Relaxed structures: NaO4I

Biaxial strain was applied to NaO4I in the (001) plane. Positive strain is tensile. The atoms and the rest of the lattice relaxed, so that the only stress is the imposed one.

NaO4I (I41/a), relaxed in LDA (SIESTA):
{"group": "I4_1/a", "origin": 2, "cell": {"a": 5.223, "c": 11.439}, "sites": [["I", "4a", 0, 0.25, 0.125], ["Na", "4b", 0, 0.25, 0.625], ["O", "16f", 0.1696, 0.4944, 0.2118]]}

NaO4I (I41/a), -1% biaxial strain in the (001) plane, relaxed in PBEsol (VASP):
{"group": "I4_1/a", "origin": 2, "cell": {"a": 5.287, "c": 11.817}, "sites": [["I", "4a", 0, 0.25, 0.125], ["Na", "4b", 0, 0.25, 0.625], ["O", "16f", 0.1573, 0.4874, 0.2073]]}

NaO4I (I41/a), -1% biaxial strain in the (001) plane, relaxed in LDA (SIESTA):
{"group": "I4_1/a", "origin": 2, "cell": {"a": 5.171, "c": 11.53}, "sites": [["I", "4a", 0, 0.25, 0.125], ["Na", "4b", 0, 0.25, 0.625], ["O", "16f", 0.1711, 0.4965, 0.2112]]}

NaO4I (I41/a), -0.5% biaxial strain in the (001) plane, relaxed in PBEsol (VASP):
{"group": "I4_1/a", "origin": 2, "cell": {"a": 5.313, "c": 11.77}, "sites": [["I", "4a", 0, 0.25, 0.125], ["Na", "4b", 0, 0.25, 0.625], ["O", "16f", 0.1561, 0.4865, 0.2077]]}

NaO4I (I41/a), -0.5% biaxial strain in the (001) plane, relaxed in LDA (SIESTA):
{"group": "I4_1/a", "origin": 2, "cell": {"a": 5.197, "c": 11.484}, "sites": [["I", "4a", 0, 0.25, 0.125], ["Na", "4b", 0, 0.25, 0.625], ["O", "16f", 0.1704, 0.4955, 0.2115]]}

NaO4I (I41/a), +0.5% biaxial strain in the (001) plane, relaxed in PBEsol (VASP):
{"group": "I4_1/a", "origin": 2, "cell": {"a": 5.367, "c": 11.682}, "sites": [["I", "4a", 0, 0.25, 0.125], ["Na", "4b", 0, 0.25, 0.625], ["O", "16f", 0.1537, 0.4846, 0.2085]]}

NaO4I (I41/a), +0.5% biaxial strain in the (001) plane, relaxed in LDA (SIESTA):
{"group": "I4_1/a", "origin": 2, "cell": {"a": 5.249, "c": 11.399}, "sites": [["I", "4a", 0, 0.25, 0.125], ["Na", "4b", 0, 0.25, 0.625], ["O", "16f", 0.1688, 0.4934, 0.212]]}

NaO4I (I41/a), +1% biaxial strain in the (001) plane, relaxed in PBEsol (VASP):
{"group": "I4_1/a", "origin": 2, "cell": {"a": 5.393, "c": 11.639}, "sites": [["I", "4a", 0, 0.25, 0.125], ["Na", "4b", 0, 0.25, 0.625], ["O", "16f", 0.1524, 0.4837, 0.2089]]}

NaO4I (I41/a), +1% biaxial strain in the (001) plane, relaxed in LDA (SIESTA):
{"group": "I4_1/a", "origin": 2, "cell": {"a": 5.275, "c": 11.358}, "sites": [["I", "4a", 0, 0.25, 0.125], ["Na", "4b", 0, 0.25, 0.625], ["O", "16f", 0.1678, 0.4924, 0.2124]]}

NaO4I (I41/a), +1% biaxial strain in the (001) plane, other dimensions held, relaxed in PBEsol (VASP):
{"group": "I4_1/a", "origin": 2, "cell": {"a": 5.393, "c": 11.725}, "sites": [["I", "4a", 0, 0.25, 0.125], ["Na", "4b", 0, 0.25, 0.625], ["O", "16f", 0.1523, 0.4838, 0.2083]]}

NaO4I (I41/a), +1% biaxial strain in the (001) plane, other dimensions held, relaxed in LDA (SIESTA):
{"group": "I4_1/a", "origin": 2, "cell": {"a": 5.275, "c": 11.439}, "sites": [["I", "4a", 0, 0.25, 0.125], ["Na", "4b", 0, 0.25, 0.625], ["O", "16f", 0.1673, 0.4926, 0.2118]]}
